Orthorhombic FePtAuCu from first principles

This crystal was derived from CoPtAuCu (Pmm2; itself made from NiPt by substitution) by replacing Co by Fe.

We optimised the atoms and lattice with plane-wave PBE, keeping the symmetry. For comparison we relaxed it with the machine-learned potential PET-OMat-S.

Computing times, on virtual CPUs of a shared Intel Xeon (Granite Rapids) server
Method | k-points | One run
PBE | 14×11×7 | 1.9 min on 4 CPUs
PET-OMat-S | n/a | under 1 s on 1 CPU
One run is the wall time to compute the 4-atom cell from scratch, at fixed geometry with those k-points, plus any analysis of its bands, orbitals and charges, which differs between methods.

The density of states is a broadened average over interpolated bands, and can be 20% or more from the value at the Fermi level itself. In a related crystal, the spin moment per atom still moved on a denser k-mesh. The Fermi velocity is from interpolated bands, which at times puts it 10 to 20% too low. Bulk FePtAuCu was computed with parallel spins. At its relaxed geometry under PBE, the lower of two antiparallel starts ends within 15 meV per magnetic atom, so the true order is left open.

data_FePtAuCu
_symmetry_space_group_name_H-M 'Pmm2'
_symmetry_Int_Tables_number 25
_cell_length_a 2.8
_cell_length_b 3.711
_cell_length_c 5.602
_cell_angle_alpha 90
_cell_angle_beta 90
_cell_angle_gamma 90
loop_
_atom_site_label
_atom_site_fract_x
_atom_site_fract_y
_atom_site_fract_z
Fe1 0.5 0.5 0.2665
Cu1 0.5 0.5 0.7425
Pt1 0 0 0.495
Au1 0 0 0.9959

Property | Method and value
Formation energy (eV/atom) | PBE gives −0.077, PET-OMat-S gives −0.081
Spin moment per atom (μB) | PBE gives 0.87
Volume per atom (Å³) | PBE gives 14.55, PET-OMat-S gives 14.49
Bulk modulus (GPa) | PET-OMat-S gives 162
Density of states at E_F (states/eV per atom) | PBE gives 0.70
Mean Fermi velocity (10⁵ m/s) | PBE gives 3.8

It has no band gap in PBE, and the states at the Fermi level are mainly Fe d.

At 0 K, PET-OMat-S finds it unstable, with imaginary vibration in a supercell of 64 atoms (down to 43i cm⁻¹).